CdZnSi (P-6m2)

The starting structure is that of LiZnGe (P-6m2), with Ge replaced by Si and Li replaced by Cd.

Method
PBE: plane-wave DFT (GPAW), gave the structure
PET-MAD-S 1.6: machine-learned potential, relaxed for itself
optB88-vdW: plane-wave DFT (VASP), relaxed for itself

Computing times, on virtual CPUs of a shared server
Method | k-points | One run
PBE (GPAW) | 9×9×3 | 2 min on 2 CPUs
optB88-vdW (VASP) | 9×9×3 | not given
rSCAN (VASP) | 9×9×3 | not given
PET-MAD-S 1.6 | n/a | under 1 s on 1 CPU
One run is the wall time to compute the 9-atom cell from scratch, at fixed geometry with those k-points, plus any analysis of its bands, orbitals and charges, which differs between methods.

A machine-learned potential finds that this structure, once disturbed, distorts and gains at least 30 meV per atom. The density of states is a broadened average over interpolated bands, and can be 20% or more from the value at the Fermi level itself.

Structure
The crystal is hexagonal (P-6m2). Its primitive cell in fractional coordinates:
a, b, c = 4.205, 4.205, 11.424 Å; α, β, γ = 90°, 90°, 120°
Si 0.3333 0.6667 0.3589
Si 0.3333 0.6667 0.6411
Si 0.6667 0.3333 0
Zn 0.6667 0.3333 0.6866
Zn 0.6667 0.3333 0.3134
Zn 0.3333 0.6667 0
Cd 0 0 0.1677
Cd 0 0 0.5
Cd 0 0 0.8323

Stability
At 0 K, PET-MAD-S 1.6 finds it unstable, with imaginary vibration in a supercell of 36 atoms (down to 39i cm⁻¹). In PBE it is unstable against its elements.

Properties
Property | PBE | PET-MAD-S 1.6 | optB88-vdW
Formation energy (eV/atom) | 0.275 | 0.297 | 0.284
Volume per atom (Å³) | 19.43 | 18.80 | 19.82
Bulk modulus (GPa) | n/a | 61 | n/a
Density of states at E_F (states/eV per atom) | 0.40 | n/a | 0.42

It has no band gap in PBE.